Zr4ZnCdC (P-1)

This crystal was derived from Zr4Zn2O (C2/m) by replacing 50% of the Zn by Cd in an ordered pattern, then replacing O by C.

How was it computed?
Our DFT code relaxed the cell in r2SCAN, with our DFT code's soft PAW datasets, plane waves to 500 eV, Gaussian smearing of 0.1 eV. A copy was also relaxed with the hybrid HSE06 (our DFT code) and PBEsol (our DFT code).

Computing times, on virtual CPUs of a shared AMD EPYC server
Method | k-points | One run
r2SCAN (our DFT code) | 5×5×5 | 98 s on 2 CPUs
r2SCAN (VASP) | 5×5×5 | not given
PBEsol (our DFT code) | 5×5×5 | 2 min on 1 CPU
r2SCAN (our DFT code, second run) | 5×5×5 | 2 min on 1 CPU
HSE06 (our DFT code) | 5×5×5 | 1.7 min on 8 CPUs
One run is the wall time to compute the 14-atom cell from scratch, at fixed geometry with those k-points, plus any analysis of its bands, orbitals and charges, which differs between methods.

The formation energy's elemental references include diamond-cubic C. HSE06 tends to make a metal's bands too wide and its moments too large, so a GGA is often nearer to measurement. The density of states is a broadened average over interpolated bands, and can be 20% or more from the value at the Fermi level itself.

Where are the atoms?
The crystal is triclinic (P-1). Its primitive cell in extended XYZ format, in Å:
14
Lattice="-5.8532 1.6991 -0.0671 -0.0023 6.7895 -0.0001 -1.1405 -1.6971 -6.7442" pbc="T T T"
C -6.978 0.001 -6.805
C -0.017 3.396 -0.006
Cd -4.141 -0.009 -4.501
Cd -2.854 3.406 -2.311
Zn -4.171 3.411 -4.571
Zn -2.826 6.775 -2.241
Zr -1.614 5.094 -4.495
Zr -1.608 1.696 -4.492
Zr -5.387 1.7 -2.32
Zr -5.383 5.092 -2.317
Zr -1.486 5.113 -0.358
Zr -1.468 1.675 -0.403
Zr -5.527 1.722 -6.408
Zr -5.511 5.073 -6.454

What is known of its stability?
At 0 K, the machine-learned potential MACE-MPA-0 finds no imaginary vibration in a supercell of 56 atoms.

What does the calculation predict?
Formation energy (eV/atom): r2SCAN gives −0.450, HSE06 gives −0.433, PBEsol gives −0.406
Volume per atom (Å³): r2SCAN gives 19.11, HSE06 gives 19.16, PBEsol gives 18.52
Density of states within 0.4 eV of E_F (states/eV per atom): r2SCAN gives 0.69, HSE06 gives 0.53, PBEsol gives 0.76

It has no band gap in r2SCAN, and the states at the Fermi level are mainly Zr d. It has none in HSE06 either.